Orthorhombic Ta3Al4 from first principles

Ta3Al4 was derived from Ta3B4 (Immm) by replacing B by Al.

VASP relaxed the cell in r2SCAN, with PBE PAW potentials (Al, Ta_pv), a 520 eV cutoff, Gaussian smearing of 0.1 eV. That geometry also served for RPA@r2SCAN (VASP). A copy was also relaxed with PBEsol (Quantum ESPRESSO) and the machine-learned potential PET-OMat-S.

Computing times, on virtual CPUs of a shared Intel Xeon server
Method | k-points | One run
r2SCAN (VASP) | 9×9×9 | not given
PBEsol (Quantum ESPRESSO) | 9×9×9 | 86 s on 6 CPUs
rSCAN (VASP) | 9×9×9 | not given
MS-PBEl (VASP) | 9×9×9 | not given
RPA@r2SCAN (VASP) | n/a | not given
PET-OMat-S | n/a | under 1 s on 1 CPU
One run is the wall time to compute the 7-atom cell from scratch, at fixed geometry with those k-points, plus any analysis of its bands, orbitals and charges, which differs between methods. The RPA's time for a cell covers about twenty starts of its program, on the primitive cell and several k-meshes, which count as one run.

The cell's proportions changed by 63% as it relaxed. A machine-learned potential finds that this structure, once disturbed, distorts and gains at least 15 meV per atom. The RPA's numerical error is about 5 meV per atom in a crystal with a clear gap and 15 in one without, or at times three times that, so it doesn't resolve smaller differences. The density of states is a broadened average over interpolated bands, and can be 20% or more from the value at the Fermi level itself.

The crystal is orthorhombic (Immm). Its primitive cell in extended XYZ format, in Å:
7
Lattice="-4.4401 0 0 0 2.846 0 2.2201 -1.423 -9.0357" pbc="T T T"
Al -2.22 1.423 -1.245
Al 0 0 -7.791
Al 0 1.423 -2.582
Al -2.22 0 -6.453
Ta 0 0 0
Ta 0 1.423 -5.308
Ta -2.22 0 -3.728

Property | Method and value
Formation energy (eV/atom) | r2SCAN gives −0.217, PBEsol gives −0.168, RPA@r2SCAN gives −0.196, PET-OMat-S gives −0.176
Volume per atom (Å³) | r2SCAN gives 16.31, PBEsol gives 16.13, PET-OMat-S gives 16.62
Density of states at E_F (states/eV per atom) | r2SCAN gives 0.47, PBEsol gives 0.50

It has no band gap in r2SCAN, and the states at the Fermi level are mainly Ta d.

At 0 K, PET-OMat-S finds a vibration that is very soft or unstable.